Relaxed structures: Mg3STe2

In Mg3STe2, every Mg atom was replaced by Zn or Cd. Each began in the structure of Mg3STe2, and the atoms and the lattice relaxed within its symmetry.

Mg3STe2 (Imm2), relaxed in AM05 (Quantum ESPRESSO):
{"group": "Imm2", "cell": {"a": 4.381, "b": 13.192, "c": 6.152}, "sites": [["Mg", "2a", 0, 0, 0.9836], ["Mg", "4d", 0, 0.3485, 0.0451], ["S", "2b", 0, 0.5, 0.2793], ["Te", "4d", 0, 0.1639, 0.2703]]}

Zn3STe2 (Imm2), relaxed in AM05 (Quantum ESPRESSO):
{"group": "Imm2", "cell": {"a": 4.139, "b": 12.411, "c": 5.814}, "sites": [["S", "2b", 0, 0.5, 0.2777], ["Te", "4d", 0, 0.1648, 0.2712], ["Zn", "2a", 0, 0, 0.9878], ["Zn", "4d", 0, 0.3486, 0.0429]]}

Cd3STe2 (Imm2), relaxed in AM05 (Quantum ESPRESSO):
{"group": "Imm2", "cell": {"a": 4.461, "b": 13.401, "c": 6.278}, "sites": [["Cd", "2a", 0, 0, 0.9914], ["Cd", "4d", 0, 0.3468, 0.0411], ["S", "2b", 0, 0.5, 0.2787], ["Te", "4d", 0, 0.1648, 0.2707]]}
